Relaxed structures: Sr2YSbO6

Films of Sr2YSbO6 with (11-20) faces were cut to different thicknesses. Each has the bulk's composition, and bare surfaces. Indices refer to the conventional cell of the ordered crystal (R-3). The in-plane lattice was held at the bulk's, and all atoms relaxed.

Sr2YSbO6 (R-3), relaxed in PBEsol:
{"group": "R-3", "cell": {"a": 5.859, "c": 14.094}, "sites": [["O", "18f", 0.0225, 0.4387, 0.2479], ["Sb", "3b", 0, 0, 0.5], ["Sr", "6c", 0, 0, 0.2551], ["Y", "3a", 0, 0, 0]]}

Sr2YSbO6 (R-3), relaxed in r2SCAN+D3(BJ)-ATM:
{"group": "R-3", "cell": {"a": 5.862, "c": 14.116}, "sites": [["O", "18f", 0.0232, 0.4422, 0.2472], ["Sb", "3b", 0, 0, 0.5], ["Sr", "6c", 0, 0, 0.2539], ["Y", "3a", 0, 0, 0]]}

The (11-20) surface of Sr2YSbO6 (R-3), 5.9 Å film, relaxed in HSE06:
20
Lattice="5.8032 0.0093 0 -0.1277 8.2464 0 0 0 18.632" pbc="T T F"
O 4.433 0.03 6.831
O 0.88 4.263 6.884
Sr 0.014 2.045 7.367
O 2.597 1.946 7.725
Sr 5.532 6.191 7.678
Y 2.567 4.138 8.048
Sb 3.041 0.078 8.114
O 2.993 6.334 8.256
O 1.005 8.176 8.538
O 4.693 3.784 8.857
O 3.948 0.353 9.775
O 1.705 4.198 10.094
O 5.52 6.049 10.376
Sb 5.6 4.059 10.518
Y 0.143 8.236 10.584
O 0.241 2.182 10.907
Sr 2.981 6.192 10.954
Sr 2.824 2.083 11.265
O 1.83 8.111 11.748
O 4.207 4.108 11.801

The (11-20) surface of Sr2YSbO6 (R-3), 5.9 Å film, relaxed in PBEsol:
20
Lattice="5.7891 0 0 -0.1407 8.2354 0 0 0 18.632" pbc="T T F"
O 4.287 8.234 6.778
O 0.759 4.236 6.961
Sr 5.73 2.018 7.493
O 2.573 1.95 7.679
Sr 5.486 6.189 7.745
Y 2.523 4.124 8
Sb 3.024 0.069 8.069
O 2.95 6.3 8.24
O 0.972 8.178 8.571
O 4.585 3.748 8.944
O 4.028 0.37 9.688
O 1.711 4.175 10.061
O 5.522 6.053 10.392
Sb 5.589 4.048 10.563
Y 0.161 8.229 10.632
Sr 2.987 6.164 10.887
O 0.251 2.168 10.953
Sr 2.883 2.1 11.139
O 1.925 8.117 11.671
O 4.186 4.119 11.854

The (11-20) surface of Sr2YSbO6 (R-3), 5.9 Å film, relaxed in r2SCAN:
20
Lattice="5.8112 0.0051 0 -0.1339 8.2618 0 0 0 18.632" pbc="T T F"
O 4.302 8.26 6.789
O 0.789 4.243 6.924
Sr 5.753 2.03 7.477
O 2.619 1.947 7.701
Sr 5.526 6.211 7.726
Y 2.546 4.137 7.99
Sb 3.035 0.064 8.073
O 2.954 6.331 8.226
O 1 8.211 8.574
O 4.627 3.798 8.936
O 4.023 0.34 9.696
O 1.705 4.184 10.058
O 5.561 6.07 10.406
Sb 5.615 4.075 10.559
Y 0.159 8.259 10.642
O 0.219 2.187 10.931
Sr 2.99 6.189 10.906
Sr 2.897 2.109 11.155
O 1.916 8.152 11.708
O 4.214 4.141 11.843

The (11-20) surface of Sr2YSbO6 (R-3), 5.9 Å film, relaxed in r2SCAN+D3(BJ)-ATM:
20
Lattice="5.7959 0.0027 0 -0.137 8.2424 0 0 0 18.632" pbc="T T F"
O 4.292 8.226 6.784
O 0.772 4.232 6.926
Sr 5.728 2.019 7.477
O 2.616 1.94 7.67
Sr 5.514 6.198 7.737
Y 2.537 4.122 7.978
Sb 3.027 0.063 8.067
O 2.935 6.314 8.227
O 0.995 8.204 8.586
O 4.604 3.777 8.949
O 4.022 0.349 9.683
O 1.698 4.161 10.046
O 5.553 6.054 10.405
Sb 5.598 4.062 10.565
Y 0.293 0 10.654
Sr 2.975 6.169 10.895
O 0.213 2.183 10.962
Sr 2.898 2.106 11.155
O 1.92 8.133 11.706
O 4.197 4.142 11.848

The (11-20) surface of Sr2YSbO6 (R-3), 8.8 Å film, relaxed in HSE06:
30
Lattice="5.8032 0.0093 0 -0.1277 8.2464 0 0 0 21.5615" pbc="T T F"
O 4.482 0.011 6.902
O 0.692 4.204 6.863
O 2.617 1.922 7.689
Sr 5.704 2.078 7.707
Y 2.536 4.118 7.745
Sr 5.547 6.165 7.862
Sb 2.979 0.036 8.052
O 2.865 6.302 8.082
O 1.012 8.21 8.739
O 4.531 3.817 9.212
O 3.899 0.267 9.716
O 1.57 4.11 9.666
O 5.496 6.086 10.51
Sr 2.824 5.989 10.746
Y 0 0 10.781
Sr 2.852 2.267 10.815
Sb -0.064 4.123 10.781
O 0.179 2.169 11.052
O 1.776 7.988 11.846
O 4.105 4.146 11.895
O 1.145 4.438 12.35
O 4.663 0.046 12.823
O 2.811 1.954 13.479
Sb 2.697 8.219 13.51
Sr 0.128 2.091 13.699
Y 3.139 4.137 13.817
Sr -0.029 6.178 13.855
O 3.058 6.333 13.873
O 4.984 4.052 14.699
O 1.194 8.244 14.659

The (11-20) surface of Sr2YSbO6 (R-3), 8.8 Å film, relaxed in PBEsol:
30
Lattice="5.7891 0 0 -0.1407 8.2354 0 0 0 21.5615" pbc="T T F"
O 4.499 0.004 6.907
O 0.666 4.195 6.891
O 2.59 1.924 7.674
Sr 5.688 2.065 7.748
Y 2.528 4.107 7.739
Sr 5.519 6.141 7.89
Sb 2.971 0.031 8.047
O 2.856 6.272 8.099
O 0.978 8.191 8.755
O 4.496 3.792 9.206
O 3.891 0.277 9.729
O 1.579 4.098 9.664
O 5.46 6.079 10.502
Sr 2.81 5.978 10.743
Y 0 0 10.781
Sr 2.839 2.257 10.818
Sb -0.07 4.118 10.781
O 0.188 2.157 11.06
O 1.758 7.958 11.833
O 4.07 4.138 11.897
O 1.152 4.443 12.356
O 4.671 0.044 12.807
O 2.792 1.964 13.463
Sb 2.677 8.205 13.515
Sr 0.129 2.094 13.671
Y 3.121 4.129 13.822
Sr -0.04 6.17 13.814
O 3.058 6.311 13.887
O 4.982 4.04 14.67
O 1.149 8.231 14.655

The (11-20) surface of Sr2YSbO6 (R-3), 8.8 Å film, relaxed in r2SCAN:
30
Lattice="5.8112 0.0051 0 -0.1339 8.2618 0 0 0 21.5615" pbc="T T F"
O 0.678 4.197 6.861
O 4.368 8.263 6.905
O 2.637 1.927 7.71
Sr 5.702 2.076 7.746
Y 2.541 4.123 7.726
Sr 5.554 6.161 7.878
Sb 2.981 0.026 8.044
O 2.852 6.304 8.079
O 1.002 8.224 8.746
O 4.52 3.851 9.209
O 3.902 0.245 9.718
O 1.566 4.118 9.655
O 5.515 6.096 10.536
Y 0 0 10.781
Sr 2.854 2.265 10.808
Sb -0.067 4.131 10.781
Sr 2.824 6.002 10.753
O 0.162 2.171 11.025
O 1.775 8.022 11.843
O 4.111 4.149 11.906
O 1.157 4.416 12.353
O 4.675 0.043 12.816
O 2.825 1.962 13.482
Sb 2.697 8.24 13.518
Sr 0.123 2.105 13.683
Y 3.136 4.144 13.835
Sr -0.024 6.191 13.816
O 3.04 6.34 13.852
O 1.31 0.004 14.656
O 4.999 4.07 14.701

The (11-20) surface of Sr2YSbO6 (R-3), 8.8 Å film, relaxed in r2SCAN+D3(BJ)-ATM:
30
Lattice="5.7959 0.0027 0 -0.137 8.2424 0 0 0 21.5615" pbc="T T F"
O 0.668 4.185 6.862
O 4.356 8.236 6.909
O 2.632 1.921 7.705
Y 2.533 4.111 7.723
Sr 5.682 2.068 7.757
Sr 5.538 6.143 7.886
Sb 2.972 0.024 8.046
O 2.837 6.287 8.086
O 0.994 8.208 8.751
O 4.5 3.84 9.214
O 3.89 0.245 9.719
O 1.558 4.104 9.651
O 5.501 6.08 10.536
Y 0 0 10.781
Sr 2.846 2.259 10.81
Sb -0.068 4.121 10.781
Sr 2.813 5.986 10.752
O 0.158 2.165 11.026
O 1.769 8 11.842
O 4.101 4.141 11.91
O 1.159 4.405 12.348
O 4.665 0.037 12.81
O 2.822 1.959 13.476
Sb 2.687 8.221 13.516
Sr 0.121 2.102 13.675
Y 3.125 4.134 13.839
Sr -0.023 6.178 13.805
O 3.027 6.324 13.856
O 1.303 0.009 14.653
O 4.991 4.06 14.699

The (11-20) surface of Sr2YSbO6 (R-3), 11.7 Å film, relaxed in HSE06:
40
Lattice="5.8032 0.0093 0 -0.1277 8.2464 0 0 0 24.491" pbc="T T F"
O 0.713 4.199 6.891
O 4.376 8.251 6.88
O 2.627 1.912 7.66
Sr 5.722 2.07 7.664
Y 2.55 4.11 7.808
Sr 5.56 6.167 7.836
Sb 3 0.031 8.028
O 2.884 6.298 8.075
O 1.035 8.203 8.724
O 4.533 3.771 9.203
O 3.888 0.24 9.709
O 1.591 4.102 9.735
O 5.507 6.071 10.46
Sb 5.709 4.125 10.77
Sr 2.837 6.101 10.781
Y -0.08 8.231 10.754
Sr 2.881 2.217 10.85
O 0.151 2.167 11.067
O 4.087 4.189 11.922
O 1.658 7.912 12.104
O 1.052 4.463 12.387
O 4.426 8.195 12.569
O 2.686 1.961 13.424
Sr 5.76 1.92 13.641
Sb 2.932 0.012 13.721
Y 2.79 4.143 13.737
Sr 5.677 6.282 13.71
O 3.007 6.312 14.031
O 1.246 0.026 14.756
O 4.753 3.897 14.782
O 4.108 0.366 15.288
O 1.675 4.171 15.767
O 5.63 6.086 16.416
Sb 5.641 4.106 16.463
Y 0.288 0.018 16.683
Sr 2.954 6.217 16.655
Sr 2.919 2.067 16.827
O 0.21 2.216 16.831
O 4.138 4.133 17.611
O 1.997 8.175 17.6

The (11-20) surface of Sr2YSbO6 (R-3), 11.7 Å film, relaxed in PBEsol:
40
Lattice="5.7891 0 0 -0.1407 8.2354 0 0 0 24.491" pbc="T T F"
O 0.689 4.189 6.921
O 4.384 8.234 6.887
O 2.605 1.914 7.649
Sr 5.709 2.056 7.71
Y 2.543 4.099 7.803
Sr 5.535 6.146 7.861
Sb 2.997 0.027 8.027
O 2.877 6.268 8.091
O 1.005 8.185 8.74
O 4.498 3.736 9.2
O 3.879 0.244 9.731
O 1.603 4.092 9.736
O 5.469 6.063 10.437
Sr 2.867 2.213 10.849
Sb 5.688 4.11 10.77
Sr 2.822 6.089 10.774
Y -0.089 8.217 10.757
O 0.165 2.153 11.08
O 4.055 4.182 11.926
O 1.635 7.873 12.098
O 1.049 4.48 12.393
O 4.418 8.171 12.565
O 2.66 1.965 13.411
Sr 5.746 1.905 13.642
Sb 2.925 0.007 13.721
Y 2.772 4.136 13.734
Sr 5.651 6.264 13.717
O 3.004 6.291 14.054
O 1.222 0.026 14.755
O 4.735 3.873 14.76
O 4.116 0.382 15.291
O 1.678 4.168 15.751
O 5.596 6.085 16.4
Sb 5.617 4.091 16.464
Sr 2.937 6.207 16.63
Y 0.281 0.019 16.688
Sr 2.904 2.061 16.781
O 0.219 2.203 16.842
O 4.089 4.119 17.604
O 1.994 8.164 17.57

The (11-20) surface of Sr2YSbO6 (R-3), 11.7 Å film, relaxed in r2SCAN:
40
Lattice="5.8112 0.0051 0 -0.1339 8.2618 0 0 0 24.491" pbc="T T F"
O 0.702 4.191 6.885
O 4.393 8.249 6.879
O 2.649 1.912 7.661
Sr 5.721 2.063 7.694
Y 2.556 4.111 7.786
Sr 5.57 6.163 7.847
Sb 3.005 0.021 8.016
O 2.87 6.299 8.073
O 1.031 8.221 8.732
O 4.525 3.789 9.195
O 3.896 0.227 9.706
O 1.59 4.102 9.722
O 5.519 6.08 10.464
Sr 2.88 2.21 10.843
Sb 5.713 4.128 10.766
Sr 2.831 6.111 10.776
Y -0.087 8.246 10.755
O 0.142 2.168 11.056
O 4.088 4.193 11.922
O 1.653 7.934 12.104
O 1.051 4.462 12.387
O 4.428 8.208 12.569
O 2.697 1.965 13.435
Sr 5.769 1.929 13.648
Sb 2.937 0.011 13.725
Y 2.791 4.15 13.736
Sr 5.685 6.29 13.715
O 2.997 6.321 14.027
O 1.249 0.032 14.769
O 4.754 3.912 14.785
O 4.125 0.349 15.296
O 1.674 4.174 15.759
O 5.646 6.101 16.418
Sb 5.645 4.118 16.475
Sr 2.946 6.237 16.644
Y 0.283 0.023 16.705
Sr 2.929 2.075 16.797
O 0.19 2.222 16.83
O 4.123 4.152 17.612
O 2.003 8.204 17.606

The (11-20) surface of Sr2YSbO6 (R-3), 11.7 Å film, relaxed in r2SCAN+D3(BJ)-ATM:
40
Lattice="5.7959 0.0027 0 -0.137 8.2424 0 0 0 24.491" pbc="T T F"
O 0.694 4.179 6.889
O 4.382 8.221 6.885
O 2.644 1.905 7.659
Sr 5.703 2.054 7.706
Y 2.55 4.098 7.786
Sr 5.555 6.144 7.857
Sb 2.997 0.018 8.021
O 2.856 6.281 8.083
O 1.023 8.204 8.74
O 4.507 3.777 9.2
O 3.885 0.227 9.711
O 1.584 4.088 9.722
O 5.503 6.063 10.465
Sr 2.871 2.202 10.846
Sb 5.696 4.115 10.768
Sr 2.819 6.094 10.78
Y -0.089 8.226 10.757
O 0.141 2.163 11.061
O 4.076 4.182 11.923
O 1.644 7.912 12.106
O 1.049 4.453 12.385
O 4.413 8.185 12.568
O 2.689 1.96 13.43
Sr 5.754 1.923 13.645
Sb 2.93 0.01 13.723
Y 2.782 4.139 13.734
Sr 5.669 6.274 13.711
O 2.986 6.304 14.026
O 1.246 0.034 14.769
O 4.741 3.899 14.78
O 4.118 0.349 15.291
O 1.669 4.161 15.751
O 5.633 6.087 16.408
Sb 5.628 4.107 16.47
Sr 2.933 6.223 16.634
Y 0.28 0.024 16.705
Sr 2.922 2.071 16.785
O 0.185 2.218 16.832
O 4.107 4.147 17.606
O 1.998 8.186 17.602
